Relaxed structures: TiTa

Films of TiTa with (001) faces were cut to different thicknesses. Each has the bulk's composition, and bare surfaces. The in-plane lattice was held at the bulk's, and all atoms relaxed.

TiTa (P4/nmm), relaxed in vdW-DF3-opt1 (Quantum ESPRESSO):
{"group": "P4/nmm", "origin": 2, "cell": {"a": 3.268, "c": 6.417}, "sites": [["Ta", "2c", 0.25, 0.25, 0.3763], ["Ti", "2c", 0.25, 0.25, 0.8696]]}

The (001) surface of TiTa (P4/nmm), 6.4 Å film, relaxed in r2SCAN (our DFT code):
4
Lattice="3.3032 0 0 0 3.3032 0 0 0 17.7488" pbc="T T F"
Ti 1.652 0 6.563
Ta 0 1.652 8.074
Ta 1.652 0 9.675
Ti 0 1.652 11.186

The (001) surface of TiTa (P4/nmm), 6.4 Å film, relaxed in PBEsol (our DFT code):
4
Lattice="3.2663 0 0 0 3.2663 0 0 0 17.7488" pbc="T T F"
Ti 1.633 0 6.57
Ta 0 1.633 8.075
Ta 1.633 0 9.674
Ti 0 1.633 11.179

The (001) surface of TiTa (P4/nmm), 6.4 Å film, relaxed in vdW-DF3-opt1 (Quantum ESPRESSO):
4
Lattice="3.2675 0 0 0 3.2675 0 0 0 17.7488" pbc="T T F"
Ti 1.634 0 6.565
Ta 0 1.634 8.072
Ta 1.634 0 9.677
Ti 0 1.634 11.184

The (001) surface of TiTa (P4/nmm), 12.9 Å film, relaxed in r2SCAN (our DFT code):
8
Lattice="3.3032 0 0 0 3.3032 0 0 0 24.1782" pbc="T T F"
Ti 1.652 0 6.523
Ta 0 1.652 8.021
Ta 1.652 0 9.619
Ti 0 1.652 11.219
Ti 1.652 0 12.96
Ta 0 1.652 14.559
Ta 1.652 0 16.157
Ti 0 1.652 17.655

The (001) surface of TiTa (P4/nmm), 12.9 Å film, relaxed in PBEsol (our DFT code):
8
Lattice="3.2663 0 0 0 3.2663 0 0 0 24.1782" pbc="T T F"
Ti 1.633 0 6.561
Ta 0 1.633 8.05
Ta 1.633 0 9.651
Ti 0 1.633 11.242
Ti 1.633 0 12.936
Ta 0 1.633 14.527
Ta 1.633 0 16.128
Ti 0 1.633 17.618

The (001) surface of TiTa (P4/nmm), 12.9 Å film, relaxed in vdW-DF3-opt1 (Quantum ESPRESSO):
8
Lattice="3.2675 0 0 0 3.2675 0 0 0 24.1782" pbc="T T F"
Ti 1.634 0 6.558
Ta 0 1.634 8.048
Ta 1.634 0 9.655
Ti 0 1.634 11.244
Ti 1.634 0 12.934
Ta 0 1.634 14.524
Ta 1.634 0 16.13
Ti 0 1.634 17.621

The (001) surface of TiTa (P4/nmm), 19.3 Å film, relaxed in r2SCAN (our DFT code):
12
Lattice="3.3032 0 0 0 3.3032 0 0 0 30.6076" pbc="T T F"
Ti 1.652 0 6.5
Ta 0 1.652 7.995
Ta 1.652 0 9.594
Ti 0 1.652 11.205
Ti 1.652 0 12.934
Ta 0 1.652 14.52
Ta 1.652 0 16.087
Ti 0 1.652 17.674
Ti 1.652 0 19.402
Ta 0 1.652 21.014
Ta 1.652 0 22.613
Ti 0 1.652 24.107

The (001) surface of TiTa (P4/nmm), 19.3 Å film, relaxed in PBEsol (our DFT code):
12
Lattice="3.2663 0 0 0 3.2663 0 0 0 30.6076" pbc="T T F"
Ti 1.633 0 6.56
Ta 0 1.633 8.049
Ta 1.633 0 9.648
Ti 0 1.633 11.247
Ti 1.633 0 12.938
Ta 0 1.633 14.515
Ta 1.633 0 16.093
Ti 0 1.633 17.67
Ti 1.633 0 19.361
Ta 0 1.633 20.96
Ta 1.633 0 22.559
Ti 0 1.633 24.048

The (001) surface of TiTa (P4/nmm), 19.3 Å film, relaxed in vdW-DF3-opt1 (Quantum ESPRESSO):
12
Lattice="3.2675 0 0 0 3.2675 0 0 0 30.6076" pbc="T T F"
Ti 1.634 0 6.572
Ta 0 1.634 8.061
Ta 1.634 0 9.664
Ti 0 1.634 11.258
Ti 1.634 0 12.941
Ta 0 1.634 14.512
Ta 1.634 0 16.095
Ti 0 1.634 17.667
Ti 1.634 0 19.349
Ta 0 1.634 20.944
Ta 1.634 0 22.546
Ti 0 1.634 24.036
